Relaxed structures: Sn3SeTe2

Biaxial strain was applied to Sn3SeTe2 in the (0001) plane. Positive strain is tensile. Indices refer to the conventional cell of the ordered crystal (P-3m1). On the cubic axes of the simpler crystal in which Se and Te aren't told apart, (0001) is of the type {111}. The atoms and the rest of the lattice relaxed, so that the only stress is the imposed one.

Sn3SeTe2 (P-3m1), -0.75% biaxial strain in the (0001) plane, relaxed in PBEsol (VASP):
{"group": "P-3m1", "cell": {"a": 4.341, "c": 10.739}, "sites": [["Se", "1a", 0, 0, 0], ["Sn", "1b", 0, 0, 0.5], ["Sn", "2d", "1/3", "2/3", 0.1517], ["Te", "2d", "1/3", "2/3", 0.6743]]}

Sn3SeTe2 (P-3m1), -1.5% biaxial strain in the (0001) plane, relaxed in PBEsol (VASP):
{"group": "P-3m1", "cell": {"a": 4.308, "c": 10.823}, "sites": [["Se", "1a", 0, 0, 0], ["Sn", "1b", 0, 0, 0.5], ["Sn", "2d", "1/3", "2/3", 0.152], ["Te", "2d", "1/3", "2/3", 0.6743]]}

Sn3SeTe2 (P-3m1), -2.25% biaxial strain in the (0001) plane, relaxed in PBEsol (VASP):
{"group": "P-3m1", "cell": {"a": 4.275, "c": 10.935}, "sites": [["Se", "1a", 0, 0, 0], ["Sn", "1b", 0, 0, 0.5], ["Sn", "2d", "1/3", "2/3", 0.1523], ["Te", "2d", "1/3", "2/3", 0.6741]]}

Sn3SeTe2 (P-3m1), -2.25% biaxial strain in the (0001) plane, other dimensions held, relaxed in PBEsol (VASP):
{"group": "P-3m1", "cell": {"a": 4.275, "c": 10.653}, "sites": [["Se", "1a", 0, 0, 0], ["Sn", "1b", 0, 0, 0.5], ["Sn", "2d", "1/3", "2/3", 0.1516], ["Te", "2d", "1/3", "2/3", 0.6745]]}
